Relaxed structures: Zr2ZnSi

In Zr2ZnSi, one Zr atom in 14 (next to 3 Si and 4 Zn) was replaced by Nb, Mo or Hf. All runs used one cell of 28 atoms, in which the atoms and the lattice relaxed.

Zr2ZnSi (C2), relaxed in r2SCAN:
{"group": "C2", "cell": {"a": 3.841, "b": 10.139, "c": 3.778, "beta": 90.01}, "sites": [["Si", "2b", 0, 0.5696, 0.5], ["Zn", "2a", 0, 0.722, 0], ["Zr", "2a", 0, 0.0005, 0], ["Zr", "2b", 0, 0.2925, 0.5]]}

Zr2ZnSi (C2), relaxed in PBEsol:
{"group": "C2", "cell": {"a": 3.795, "b": 10.066, "c": 3.757, "beta": 90.01}, "sites": [["Si", "2b", 0, 0.5692, 0.5], ["Zn", "2a", 0, 0.7223, 0], ["Zr", "2a", 0, 0, 0], ["Zr", "2b", 0, 0.293, 0.5]]}

Zr2ZnSi (C2), relaxed in r2SCAN+rVV10:
{"group": "C2", "cell": {"a": 3.831, "b": 10.114, "c": 3.768, "beta": 90.01}, "sites": [["Si", "2b", 0, 0.5696, 0.5], ["Zn", "2a", 0, 0.7221, 0], ["Zr", "2a", 0, 0.0004, 0], ["Zr", "2b", 0, 0.2925, 0.5]]}

Zr2ZnSi (C2), relaxed in HSE06:
{"group": "C2", "cell": {"a": 3.833, "b": 10.148, "c": 3.779, "beta": 90.01}, "sites": [["Si", "2b", 0, 0.5687, 0.5], ["Zn", "2a", 0, 0.7223, 0], ["Zr", "2a", 0, 0.0006, 0], ["Zr", "2b", 0, 0.293, 0.5]]}

Zr2ZnSi (C2), relaxed in HSEsol:
{"group": "C2", "cell": {"a": 3.802, "b": 10.079, "c": 3.752, "beta": 90.01}, "sites": [["Si", "2b", 0, 0.5691, 0.5], ["Zn", "2a", 0, 0.7221, 0], ["Zr", "2a", 0, 0.0003, 0], ["Zr", "2b", 0, 0.293, 0.5]]}

Nb substituting for Zr (next to 3 Si and 4 Zn) in Zr2ZnSi (C2), 1 in 14, relaxed in r2SCAN:
28
Lattice="-3.7798 7.6264 0 3.7799 5.7199 5.0449 3.7799 5.7199 -5.0449" pbc="T T T"
Zr 1.907 7.631 -2.958
Zr 1.886 11.436 -2.954
Zn -0.024 9.501 -2.259
Zn 3.78 9.533 -2.234
Zn 0.01 13.349 -2.222
Si -1.89 5.73 -0.724
Si 1.884 5.731 -0.713
Si -1.89 9.523 -0.724
Si 1.884 9.529 -0.709
Si 5.676 9.537 -0.709
Si 5.676 13.335 -0.713
Si 1.89 13.346 -0.641
Zr 0 3.813 -0.02
Zr -3.768 7.622 -0.001
Zr -0.011 7.631 -0.001
Zr 3.795 7.619 0.016
Zr 0 11.448 0.004
Zr 3.765 11.447 0.016
Zr 3.78 15.244 0.004
Zr 1.873 5.715 2.087
Zr -1.886 9.537 2.091
Zr 1.902 9.524 2.098
Zr 5.657 9.542 2.098
Nb 1.89 13.346 2.101
Zn -0.01 7.623 2.823
Zn 3.801 7.583 2.786
Zn 0.024 11.471 2.786
Zn 3.758 11.483 2.786

Nb substituting for Zr (next to 3 Si and 4 Zn) in Zr2ZnSi (C2), 1 in 14, relaxed in PBEsol:
28
Lattice="-3.7601 7.5332 0 3.7605 5.65 5.0094 3.7605 5.65 -5.0094" pbc="T T T"
Zr 1.893 7.539 -2.943
Zr 1.874 11.298 -2.938
Zn -0.023 9.386 -2.245
Zn 3.761 9.417 -2.225
Zn 0.01 13.188 -2.211
Si -1.88 5.661 -0.715
Si 1.874 5.66 -0.705
Si -1.88 9.405 -0.715
Si 1.875 9.413 -0.701
Si 5.646 9.421 -0.701
Si 5.647 13.173 -0.705
Si 1.881 13.183 -0.633
Zr 0 3.767 -0.016
Zr -3.751 7.528 0.005
Zr -0.009 7.538 0.005
Zr 3.774 7.528 0.02
Zr 0.001 11.308 0.008
Zr 3.747 11.306 0.02
Zr 3.76 15.059 0.008
Zr 1.868 5.645 2.066
Zr -1.874 9.419 2.072
Zr 1.892 9.41 2.079
Zr 5.629 9.424 2.079
Nb 1.881 13.183 2.082
Zn -0.009 7.529 2.799
Zn 3.78 7.49 2.765
Zn 0.023 11.33 2.765
Zn 3.741 11.343 2.765

Nb substituting for Zr (next to 3 Si and 4 Zn) in Zr2ZnSi (C2), 1 in 14, relaxed in r2SCAN+rVV10:
28
Lattice="-3.7694 7.6047 0 3.7701 5.7039 5.0336 3.7701 5.7039 -5.0336" pbc="T T T"
Zr 1.9 7.61 -2.952
Zr 1.881 11.404 -2.948
Zn -0.024 9.475 -2.254
Zn 3.77 9.506 -2.23
Zn 0.011 13.312 -2.217
Si -1.885 5.713 -0.723
Si 1.879 5.715 -0.713
Si -1.884 9.497 -0.723
Si 1.879 9.502 -0.707
Si 5.661 9.511 -0.707
Si 5.661 13.298 -0.713
Si 1.886 13.309 -0.641
Zr 0 3.802 -0.019
Zr -3.758 7.6 0.001
Zr -0.011 7.609 0.001
Zr 3.785 7.598 0.017
Zr 0.001 11.416 0.005
Zr 3.755 11.415 0.017
Zr 3.77 15.202 0.005
Zr 1.87 5.699 2.081
Zr -1.88 9.509 2.086
Zr 1.897 9.498 2.093
Zr 5.644 9.515 2.093
Nb 1.886 13.309 2.095
Zn -0.01 7.601 2.816
Zn 3.791 7.562 2.781
Zn 0.025 11.438 2.78
Zn 3.749 11.451 2.781

Nb substituting for Zr (next to 3 Si and 4 Zn) in Zr2ZnSi (C2), 1 in 14, relaxed in HSE06:
28
Lattice="-3.7815 7.6086 0 3.7816 5.7065 5.0484 3.7816 5.7065 -5.0484" pbc="T T T"
Zr 1.913 7.614 -2.963
Zr 1.89 11.407 -2.962
Zn -0.028 9.478 -2.267
Zn 3.782 9.511 -2.234
Zn 0.012 13.317 -2.225
Si -1.89 5.714 -0.717
Si 1.883 5.72 -0.707
Si -1.891 9.503 -0.717
Si 1.883 9.506 -0.701
Si 5.68 9.516 -0.701
Si 5.68 13.302 -0.707
Si 1.891 13.315 -0.631
Zr 0 3.804 -0.022
Zr -3.767 7.603 -0.001
Zr -0.014 7.614 -0.001
Zr 3.798 7.601 0.018
Zr -0.002 11.423 0.004
Zr 3.765 11.421 0.018
Zr 3.784 15.207 0.004
Zr 1.869 5.701 2.085
Zr -1.89 9.516 2.087
Zr 1.907 9.499 2.097
Zr 5.656 9.522 2.097
Nb 1.891 13.315 2.096
Zn -0.012 7.607 2.823
Zn 3.806 7.561 2.782
Zn 0.028 11.446 2.781
Zn 3.758 11.461 2.782

Nb substituting for Zr (next to 3 Si and 4 Zn) in Zr2ZnSi (C2), 1 in 14, relaxed in HSEsol:
28
Lattice="-3.7543 7.5474 0 3.7544 5.6606 5.0138 3.7544 5.6606 -5.0138" pbc="T T T"
Zr 1.897 7.553 -2.944
Zr 1.876 11.317 -2.942
Zn -0.026 9.402 -2.249
Zn 3.754 9.434 -2.218
Zn 0.011 13.211 -2.208
Si -1.877 5.669 -0.717
Si 1.87 5.674 -0.706
Si -1.878 9.426 -0.717
Si 1.87 9.43 -0.7
Si 5.639 9.439 -0.7
Si 5.639 13.195 -0.706
Si 1.877 13.208 -0.631
Zr 0 3.774 -0.02
Zr -3.741 7.542 0.001
Zr 3.77 7.54 0.02
Zr -0.013 7.553 0.001
Zr -0.002 11.331 0.006
Zr 3.739 11.329 0.02
Zr 3.757 15.085 0.006
Zr 1.857 5.655 2.07
Zr -1.876 9.438 2.072
Zr 1.892 9.425 2.081
Zr 5.616 9.444 2.081
Nb 1.877 13.208 2.081
Zn -0.011 7.545 2.806
Zn 3.777 7.501 2.765
Zn 0.026 11.353 2.765
Zn 3.732 11.368 2.765

Mo substituting for Zr (next to 3 Si and 4 Zn) in Zr2ZnSi (C2), 1 in 14, relaxed in r2SCAN:
28
Lattice="-3.7859 7.5762 0 3.786 5.6822 5.0306 3.786 5.6822 -5.0306" pbc="T T T"
Zr 1.927 7.583 -2.954
Zr 1.88 11.351 -2.949
Zn -0.043 9.411 -2.266
Zn 3.786 9.47 -2.223
Zn 0.02 13.267 -2.202
Si 1.886 5.704 -0.717
Si -1.893 9.455 -0.735
Si 1.884 9.46 -0.71
Si 5.688 9.481 -0.71
Si 5.686 13.237 -0.717
Si 1.893 13.259 -0.598
Zr 0 3.788 -0.03
Zr -3.768 7.571 0.01
Zr -0.018 7.582 0.01
Zr 3.814 7.566 0.031
Zr -0.002 11.375 0.007
Zr 3.758 11.375 0.031
Zr 3.788 15.142 0.007
Zr 1.859 5.676 2.076
Zr 1.911 9.449 2.095
Zr -1.879 9.484 2.081
Zr 5.661 9.492 2.095
Mo 1.893 13.259 2.078
Zn 3.823 7.502 2.768
Zn -0.02 7.568 2.829
Zn 0.043 11.424 2.764
Zn 3.749 11.438 2.768
Si 1.894 11.379 4.295

Mo substituting for Zr (next to 3 Si and 4 Zn) in Zr2ZnSi (C2), 1 in 14, relaxed in PBEsol:
28
Lattice="-3.7675 7.4812 0 3.7676 5.6109 4.9952 3.7676 5.6109 -4.9952" pbc="T T T"
Zr 0.015 13.086 -4.979
Zr 1.91 7.489 -2.941
Zr 1.868 11.212 -2.934
Zn -0.041 9.296 -2.251
Zn 3.768 9.352 -2.216
Zn 0.018 13.103 -2.191
Si 1.877 5.632 -0.71
Si -1.884 9.334 -0.726
Si 1.876 9.342 -0.703
Si 5.659 9.361 -0.703
Si 5.659 13.071 -0.71
Si 1.884 13.092 -0.59
Zr 0 3.741 -0.027
Zr -0.015 7.488 0.016
Zr 3.793 7.473 0.034
Zr -0.002 11.231 0.011
Zr 3.742 11.23 0.034
Zr 3.77 14.953 0.011
Zr 1.858 5.603 2.054
Zr 1.902 9.334 2.075
Zr -1.868 9.362 2.061
Zr 5.633 9.37 2.075
Mo 1.884 13.092 2.067
Zn 3.802 7.408 2.749
Zn 0.041 11.278 2.744
Zn 3.733 11.295 2.749
Zn -0.017 7.47 2.805
Si 1.885 11.239 4.269

Mo substituting for Zr (next to 3 Si and 4 Zn) in Zr2ZnSi (C2), 1 in 14, relaxed in r2SCAN+rVV10:
28
Lattice="-3.7765 7.5501 0 3.777 5.6628 5.0206 3.777 5.6628 -5.0206" pbc="T T T"
Zr 1.922 7.558 -2.95
Zr 1.875 11.313 -2.945
Zn -0.042 9.379 -2.261
Zn 3.777 9.438 -2.219
Zn 0.019 13.222 -2.197
Si 1.881 5.684 -0.717
Si -1.888 9.424 -0.734
Si 1.88 9.426 -0.709
Si 5.675 9.449 -0.709
Si 5.673 13.191 -0.717
Si 1.889 13.213 -0.601
Zr 0 3.775 -0.029
Zr -3.758 7.545 0.012
Zr 3.806 7.54 0.033
Zr -0.018 7.555 0.012
Zr -0.001 11.335 0.009
Zr 3.748 11.336 0.033
Zr 3.779 15.091 0.009
Zr 1.856 5.655 2.071
Zr -1.874 9.45 2.076
Zr 1.906 9.416 2.089
Zr 5.648 9.459 2.089
Mo 1.889 13.213 2.072
Zn -0.019 7.541 2.824
Zn 3.813 7.476 2.764
Zn 0.043 11.384 2.76
Zn 3.741 11.4 2.764
Si 1.889 11.34 4.287

Mo substituting for Zr (next to 3 Si and 4 Zn) in Zr2ZnSi (C2), 1 in 14, relaxed in HSE06:
28
Lattice="-3.7912 7.5451 0 3.7915 5.659 5.0368 3.7915 5.659 -5.0368" pbc="T T T"
Zr 1.937 7.553 -2.962
Zr 1.881 11.297 -2.961
Zn -0.05 9.366 -2.275
Zn 3.792 9.432 -2.222
Zn 0.024 13.215 -2.205
Si 1.888 5.684 -0.712
Si -1.896 9.422 -0.727
Si 1.885 9.417 -0.702
Si 5.698 9.446 -0.702
Si 5.695 13.179 -0.712
Si 1.896 13.204 -0.595
Zr 0 3.773 -0.033
Zr -3.769 7.54 0.013
Zr 3.826 7.532 0.037
Zr -0.022 7.55 0.013
Zr -0.001 11.331 0.01
Zr 3.757 11.331 0.037
Zr 3.793 15.077 0.01
Zr 1.855 5.651 2.074
Zr 1.916 9.402 2.095
Zr -1.88 9.452 2.076
Zr 5.667 9.461 2.095
Mo 1.896 13.204 2.059
Zn -0.023 7.534 2.832
Zn 3.834 7.464 2.766
Zn 0.05 11.383 2.762
Zn 3.749 11.399 2.766
Si 1.896 11.327 4.31

Mo substituting for Zr (next to 3 Si and 4 Zn) in Zr2ZnSi (C2), 1 in 14, relaxed in HSEsol:
28
Lattice="-3.7646 7.482 0 3.7649 5.6116 5.0019 3.7649 5.6116 -5.0019" pbc="T T T"
Zr 0.021 13.088 -4.986
Zr 1.92 7.491 -2.944
Zr 1.867 11.206 -2.941
Zn -0.047 9.289 -2.256
Zn 3.765 9.353 -2.206
Zn 0.021 13.105 -2.187
Si 1.875 5.636 -0.711
Si -1.883 9.341 -0.728
Si 1.872 9.338 -0.702
Si 5.657 9.367 -0.702
Si 5.655 13.069 -0.711
Si 1.883 13.094 -0.595
Zr 0 3.741 -0.031
Zr -0.02 7.488 0.016
Zr 3.798 7.469 0.04
Zr -0.001 11.236 0.013
Zr 3.731 11.236 0.04
Zr 3.767 14.951 0.013
Mo 1.883 13.094 2.048
Zr 1.845 5.603 2.058
Zr 1.902 9.327 2.079
Zr -1.867 9.37 2.061
Zr 5.628 9.379 2.079
Zn 3.805 7.402 2.75
Zn 0.048 11.287 2.746
Zn 3.725 11.303 2.75
Zn -0.021 7.47 2.815
Si 1.883 11.235 4.274

Hf substituting for Zr (next to 3 Si and 4 Zn) in Zr2ZnSi (C2), 1 in 14, relaxed in r2SCAN:
28
Lattice="-3.7733 7.6737 0 3.7743 5.7557 5.0644 3.7743 5.7557 -5.0644" pbc="T T T"
Zr 1.882 7.675 -2.964
Zr 1.883 11.509 -2.961
Zn -0.006 9.586 -2.25
Zn 3.775 9.593 -2.251
Zn 3.775 5.759 -2.246
Si -1.886 5.759 -0.704
Si 1.886 5.757 -0.707
Si -1.887 9.588 -0.704
Si 1.886 9.59 -0.707
Si 5.663 9.596 -0.707
Si 1.888 13.43 -0.692
Si 5.663 13.429 -0.707
Zr 0 3.837 -0.009
Zr -0.001 7.673 -0.003
Zr 3.777 7.674 -0.002
Zr 0.001 11.51 -0.005
Zr 3.772 11.512 -0.002
Zr 3.774 15.349 -0.005
Zr 1.893 5.755 2.1
Zr -1.881 9.594 2.104
Zr 1.888 9.592 2.1
Zr 5.661 9.594 2.1
Hf 1.888 13.43 2.101
Zn 0 7.671 2.818
Zn 3.78 7.668 2.814
Zn 0.008 11.517 2.814
Zn 3.769 11.517 2.814
Zr 0.003 13.43 5.061

Hf substituting for Zr (next to 3 Si and 4 Zn) in Zr2ZnSi (C2), 1 in 14, relaxed in PBEsol:
28
Lattice="-3.7525 7.5823 0 3.7539 5.6875 5.0291 3.7539 5.6875 -5.0291" pbc="T T T"
Zr 1.872 7.584 -2.949
Zr 1.874 11.373 -2.945
Zn 3.754 5.69 -2.235
Zn -0.005 9.473 -2.237
Zn 3.754 9.479 -2.239
Si -1.876 5.69 -0.695
Si 1.876 5.688 -0.698
Si -1.876 9.475 -0.695
Si 1.877 9.476 -0.699
Si 5.632 9.482 -0.699
Si 1.878 13.27 -0.687
Si 5.632 13.269 -0.698
Zr 0.001 0.001 0.002
Zr 0 3.791 -0.004
Zr -0.001 7.582 0.002
Zr 3.756 7.583 0.002
Zr 0.002 11.373 0
Zr 3.752 11.375 0.002
Zr 3.754 15.167 0
Zr 1.883 5.687 2.08
Zr -1.871 9.48 2.085
Zr 1.878 9.478 2.08
Zr 5.631 9.48 2.08
Hf 1.878 13.27 2.08
Zn 0.001 7.58 2.794
Zn 3.759 7.578 2.791
Zn 0.007 11.38 2.792
Zn 3.75 11.379 2.791

Hf substituting for Zr (next to 3 Si and 4 Zn) in Zr2ZnSi (C2), 1 in 14, relaxed in r2SCAN+rVV10:
28
Lattice="-3.7635 7.6519 0 3.7648 5.7395 5.0522 3.7648 5.7395 -5.0522" pbc="T T T"
Zr 1.877 7.653 -2.957
Zr 1.878 11.477 -2.954
Zn 3.766 5.743 -2.242
Zn -0.006 9.559 -2.246
Zn 3.765 9.566 -2.247
Si -1.881 5.743 -0.703
Si 1.881 5.741 -0.706
Si -1.881 9.561 -0.703
Si 1.882 9.563 -0.706
Si 5.648 9.568 -0.706
Si 1.883 13.392 -0.69
Si 5.649 13.391 -0.706
Zr 0 3.826 -0.008
Zr -3.762 7.653 -0.002
Zr -0.001 7.651 -0.002
Zr 3.767 7.652 -0.001
Zr 0.002 11.477 -0.004
Zr 3.763 11.479 -0.001
Zr 3.765 15.306 -0.004
Zr 1.888 5.739 2.095
Zr -1.876 9.567 2.099
Zr 1.883 9.564 2.095
Zr 5.647 9.567 2.095
Hf 1.883 13.392 2.096
Zn 0 7.649 2.811
Zn 3.77 7.646 2.806
Zn 0.008 11.485 2.807
Zn 3.76 11.485 2.806

Hf substituting for Zr (next to 3 Si and 4 Zn) in Zr2ZnSi (C2), 1 in 14, relaxed in HSE06:
28
Lattice="-3.7745 7.6601 0 3.7762 5.7459 5.0711 3.7762 5.7459 -5.0711" pbc="T T T"
Zr 1.882 7.661 -2.972
Zr 1.884 11.489 -2.97
Zn 3.776 5.75 -2.254
Zn -0.003 9.572 -2.254
Zn 3.777 9.576 -2.258
Si -1.887 5.747 -0.695
Si 1.888 5.746 -0.698
Si -1.887 9.574 -0.695
Si 1.889 9.573 -0.699
Si 5.665 9.579 -0.699
Si 1.889 13.406 -0.692
Si 5.665 13.406 -0.698
Zr 0 3.83 -0.008
Zr 0 7.659 -0.004
Zr 3.779 7.661 -0.004
Zr 0.003 11.49 -0.005
Zr 3.774 11.492 -0.004
Zr 3.776 15.323 -0.005
Zr 1.895 5.745 2.099
Zr -1.881 9.577 2.101
Zr 1.888 9.575 2.097
Zr 5.666 9.577 2.097
Hf 1.889 13.406 2.095
Zn 0.001 7.657 2.817
Zn 3.779 7.66 2.816
Zn 0.006 11.494 2.817
Zn 3.774 11.493 2.816
Zr 3.777 5.747 5.067

Hf substituting for Zr (next to 3 Si and 4 Zn) in Zr2ZnSi (C2), 1 in 14, relaxed in HSEsol:
28
Lattice="-3.7476 7.5971 0 3.7494 5.6987 5.0359 3.7494 5.6987 -5.0359" pbc="T T T"
Zr 1.869 7.598 -2.953
Zr 1.871 11.395 -2.95
Zn 3.749 5.702 -2.236
Zn -0.003 9.493 -2.237
Zn 3.75 9.498 -2.24
Si -1.873 5.7 -0.694
Si 1.875 5.699 -0.698
Si -1.873 9.495 -0.694
Si 1.875 9.494 -0.699
Si 5.625 9.501 -0.699
Si 1.876 13.296 -0.69
Si 5.625 13.296 -0.698
Zr 0.001 0.001 -0.001
Zr 0.001 3.799 -0.006
Zr 0 7.597 -0.001
Zr 3.752 7.598 -0.001
Zr 0.003 11.395 -0.003
Zr 3.748 11.397 -0.001
Zr 3.749 15.197 -0.003
Zr 1.881 5.698 2.083
Zr -1.868 9.499 2.086
Zr 1.875 9.497 2.082
Zr 5.625 9.498 2.082
Hf 1.876 13.296 2.08
Zn 0.001 7.594 2.8
Zn 3.753 7.596 2.799
Zn 0.006 11.401 2.799
Zn 3.747 11.399 2.799
